Relaxed structures: Mo4Cr3

Films of Mo4Cr3 with (100) faces were cut to different thicknesses. Each has the bulk's composition, and bare surfaces. The in-plane lattice was held at the bulk's, and all atoms relaxed.

Mo4Cr3 (I4/mmm), relaxed in PBEsol:
{"group": "I4/mmm", "cell": {"a": 3.01, "c": 21.073}, "sites": [["Cr", "2a", 0, 0, 0], ["Cr", "4e", 0, 0, 0.2832], ["Mo", "4e", 0, 0, 0.1475], ["Mo", "4e", 0, 0, 0.4295]]}

Mo4Cr3 (I4/mmm), relaxed in r2SCAN+rVV10:
{"group": "I4/mmm", "cell": {"a": 3.023, "c": 21.146}, "sites": [["Cr", "2a", 0, 0, 0], ["Cr", "4e", 0, 0, 0.2831], ["Mo", "4e", 0, 0, 0.1475], ["Mo", "4e", 0, 0, 0.4296]]}

The (100) surface of Mo4Cr3 (I4/mmm), 4.5 Å film, relaxed in r2SCAN:
21
Lattice="21.1923 0 0 0 3.0306 0 0 0 16.0104" pbc="T T F"
Mo 7.096 1.515 6.519
Mo 14.097 1.515 6.519
Mo 1.309 1.515 6.553
Mo 19.883 1.515 6.553
Cr 4.69 1.515 6.689
Cr 16.503 1.515 6.689
Cr 10.596 1.515 7.032
Cr 0 0 8.005
Mo 2.952 0 8.005
Cr 5.825 0 8.005
Mo 8.766 0 8.005
Mo 12.426 0 8.005
Cr 15.367 0 8.005
Mo 18.24 0 8.005
Cr 10.596 1.515 8.979
Cr 4.69 1.515 9.321
Cr 16.503 1.515 9.321
Mo 1.309 1.515 9.458
Mo 7.096 1.515 9.491
Mo 14.097 1.515 9.491
Mo 19.883 1.515 9.458

The (100) surface of Mo4Cr3 (I4/mmm), 4.5 Å film, relaxed in PBEsol:
21
Lattice="21.0731 0 0 0 3.0104 0 0 0 16.0104" pbc="T T F"
Mo 7.047 1.505 6.541
Mo 14.026 1.505 6.541
Mo 1.299 1.505 6.555
Mo 19.774 1.505 6.555
Cr 4.619 1.505 6.687
Cr 16.454 1.505 6.687
Cr 10.537 1.505 7.036
Cr 0 0 8.005
Mo 2.941 0 8.005
Cr 5.773 0 8.005
Mo 8.696 0 8.005
Mo 12.378 0 8.005
Cr 15.3 0 8.005
Mo 18.132 0 8.005
Cr 10.537 1.505 8.974
Cr 4.619 1.505 9.323
Cr 16.454 1.505 9.323
Mo 1.299 1.505 9.455
Mo 7.047 1.505 9.469
Mo 14.026 1.505 9.469
Mo 19.774 1.505 9.455

The (100) surface of Mo4Cr3 (I4/mmm), 4.5 Å film, relaxed in r2SCAN+rVV10:
21
Lattice="21.1461 0 0 0 3.0234 0 0 0 16.0104" pbc="T T F"
Mo 7.082 1.512 6.52
Mo 14.064 1.512 6.52
Mo 1.309 1.512 6.552
Mo 19.837 1.512 6.552
Cr 4.675 1.512 6.688
Cr 16.471 1.512 6.688
Cr 10.573 1.512 7.031
Cr 0 0 8.005
Mo 2.947 0 8.005
Cr 5.812 0 8.005
Mo 8.747 0 8.005
Mo 12.399 0 8.005
Cr 15.334 0 8.005
Mo 18.199 0 8.005
Cr 10.573 1.512 8.98
Cr 4.675 1.512 9.323
Cr 16.471 1.512 9.323
Mo 1.309 1.512 9.459
Mo 7.082 1.512 9.491
Mo 14.064 1.512 9.491
Mo 19.837 1.512 9.459

The (100) surface of Mo4Cr3 (I4/mmm), 6.0 Å film, relaxed in r2SCAN:
28
Lattice="21.1923 0 0 0 3.0306 0 0 0 17.5157" pbc="T T F"
Mo 1.309 1.515 6.539
Mo 19.883 1.515 6.539
Mo 7.359 1.515 6.609
Mo 13.834 1.515 6.609
Cr 10.596 1.515 6.744
Cr 4.697 1.515 6.79
Cr 16.495 1.515 6.79
Cr 0 0 7.94
Mo 3.104 0 7.896
Mo 18.089 0 7.896
Cr 6.016 0 7.985
Mo 9.098 0 7.954
Mo 12.094 0 7.954
Cr 15.176 0 7.985
Cr 4.58 1.515 9.531
Cr 16.612 1.515 9.531
Mo 1.498 1.515 9.562
Mo 7.492 1.515 9.619
Cr 10.596 1.515 9.576
Mo 13.7 1.515 9.619
Mo 19.694 1.515 9.562
Cr 5.899 0 10.726
Cr 15.293 0 10.726
Cr 0 0 10.772
Mo 3.238 0 10.906
Mo 17.955 0 10.906
Mo 9.287 0 10.976
Mo 11.905 0 10.976

The (100) surface of Mo4Cr3 (I4/mmm), 6.0 Å film, relaxed in PBEsol:
28
Lattice="21.0731 0 0 0 3.0104 0 0 0 17.5157" pbc="T T F"
Mo 1.316 1.505 6.564
Mo 7.31 1.505 6.619
Mo 13.763 1.505 6.619
Mo 19.758 1.505 6.564
Cr 10.537 1.505 6.749
Cr 4.688 1.505 6.786
Cr 16.385 1.505 6.786
Mo 3.079 0 7.899
Mo 17.995 0 7.899
Cr 0 0 7.969
Cr 5.979 0 8.007
Mo 9.042 0 7.958
Mo 12.032 0 7.958
Cr 15.094 0 8.007
Cr 4.558 1.505 9.508
Cr 10.537 1.505 9.546
Cr 16.515 1.505 9.508
Mo 1.495 1.505 9.557
Mo 7.458 1.505 9.617
Mo 13.615 1.505 9.617
Mo 19.578 1.505 9.557
Cr 5.848 0 10.73
Cr 15.225 0 10.73
Cr 0 0 10.767
Mo 3.227 0 10.897
Mo 17.847 0 10.897
Mo 9.221 0 10.952
Mo 11.852 0 10.952

The (100) surface of Mo4Cr3 (I4/mmm), 6.0 Å film, relaxed in r2SCAN+rVV10:
28
Lattice="21.1461 0 0 0 3.0234 0 0 0 17.5157" pbc="T T F"
Mo 1.305 1.512 6.535
Mo 19.841 1.512 6.535
Mo 7.344 1.512 6.612
Mo 13.802 1.512 6.612
Cr 10.573 1.512 6.745
Cr 4.691 1.512 6.785
Cr 16.455 1.512 6.785
Cr 0 0 7.944
Mo 3.098 0 7.895
Mo 18.048 0 7.895
Cr 6.003 0 7.992
Mo 9.079 0 7.96
Mo 12.067 0 7.96
Cr 15.143 0 7.992
Cr 4.57 1.512 9.524
Cr 16.576 1.512 9.524
Mo 1.494 1.512 9.555
Mo 7.475 1.512 9.62
Cr 10.573 1.512 9.572
Mo 13.671 1.512 9.62
Mo 19.652 1.512 9.555
Cr 5.882 0 10.73
Cr 15.264 0 10.73
Cr 0 0 10.77
Mo 3.229 0 10.904
Mo 17.917 0 10.904
Mo 9.268 0 10.98
Mo 11.878 0 10.98

The (100) surface of Mo4Cr3 (I4/mmm), 7.5 Å film, relaxed in r2SCAN:
35
Lattice="21.1923 0 0 0 3.0306 0 0 0 19.0209" pbc="T T F"
Mo 7.209 1.515 6.525
Mo 13.983 1.515 6.525
Mo 1.298 1.515 6.555
Mo 19.894 1.515 6.555
Cr 4.871 1.515 6.738
Cr 10.596 1.515 6.732
Cr 16.322 1.515 6.738
Mo 3.088 0 7.946
Mo 9.104 0 7.935
Mo 12.088 0 7.935
Mo 18.105 0 7.946
Cr 0 0 8.028
Cr 5.995 0 8.098
Cr 15.197 0 8.098
Mo 1.525 1.515 9.51
Cr 4.563 1.515 9.51
Mo 7.51 1.515 9.51
Cr 10.596 1.515 9.51
Mo 13.682 1.515 9.51
Cr 16.63 1.515 9.51
Mo 19.668 1.515 9.51
Cr 5.995 0 10.923
Cr 15.197 0 10.923
Cr 0 0 10.993
Mo 3.088 0 11.075
Mo 9.104 0 11.086
Mo 12.088 0 11.086
Mo 18.105 0 11.075
Cr 4.871 1.515 12.283
Cr 10.596 1.515 12.289
Cr 16.322 1.515 12.283
Mo 1.298 1.515 12.466
Mo 7.209 1.515 12.496
Mo 13.983 1.515 12.496
Mo 19.894 1.515 12.466

The (100) surface of Mo4Cr3 (I4/mmm), 7.5 Å film, relaxed in PBEsol:
35
Lattice="21.0731 0 0 0 3.0104 0 0 0 19.0209" pbc="T T F"
Mo 7.182 1.505 6.548
Mo 13.891 1.505 6.548
Mo 1.3 1.505 6.571
Mo 19.773 1.505 6.571
Cr 4.823 1.505 6.752
Cr 10.537 1.505 6.75
Cr 16.25 1.505 6.752
Mo 9.043 0 7.945
Mo 12.03 0 7.945
Cr 0 0 8.041
Mo 3.07 0 7.951
Mo 18.003 0 7.951
Cr 5.956 0 8.103
Cr 15.117 0 8.103
Mo 1.516 1.505 9.51
Cr 4.534 1.505 9.51
Mo 7.466 1.505 9.51
Cr 10.537 1.505 9.51
Mo 13.607 1.505 9.51
Cr 16.539 1.505 9.51
Mo 19.557 1.505 9.51
Cr 5.956 0 10.917
Cr 15.117 0 10.917
Cr 0 0 10.98
Mo 3.07 0 11.07
Mo 9.043 0 11.076
Mo 12.03 0 11.076
Mo 18.003 0 11.07
Cr 4.823 1.505 12.268
Cr 10.537 1.505 12.271
Cr 16.25 1.505 12.268
Mo 1.3 1.505 12.45
Mo 19.773 1.505 12.45
Mo 7.182 1.505 12.473
Mo 13.891 1.505 12.473

The (100) surface of Mo4Cr3 (I4/mmm), 7.5 Å film, relaxed in r2SCAN+rVV10:
35
Lattice="21.1461 0 0 0 3.0234 0 0 0 19.0209" pbc="T T F"
Mo 7.198 1.512 6.527
Mo 13.948 1.512 6.527
Mo 1.296 1.512 6.554
Mo 19.85 1.512 6.554
Cr 4.855 1.512 6.739
Cr 10.573 1.512 6.73
Cr 16.291 1.512 6.739
Mo 3.083 0 7.948
Mo 9.084 0 7.938
Mo 12.063 0 7.938
Mo 18.064 0 7.948
Cr 0 0 8.032
Cr 5.983 0 8.1
Cr 15.163 0 8.1
Mo 1.521 1.512 9.51
Cr 4.554 1.512 9.51
Mo 7.494 1.512 9.51
Cr 10.573 1.512 9.51
Mo 13.652 1.512 9.51
Cr 16.593 1.512 9.51
Mo 19.625 1.512 9.51
Cr 5.983 0 10.921
Cr 15.163 0 10.921
Cr 0 0 10.989
Mo 3.083 0 11.073
Mo 9.084 0 11.083
Mo 12.063 0 11.083
Mo 18.064 0 11.073
Cr 4.855 1.512 12.282
Cr 10.573 1.512 12.29
Cr 16.291 1.512 12.282
Mo 1.296 1.512 12.467
Mo 7.198 1.512 12.494
Mo 13.948 1.512 12.494
Mo 19.85 1.512 12.467
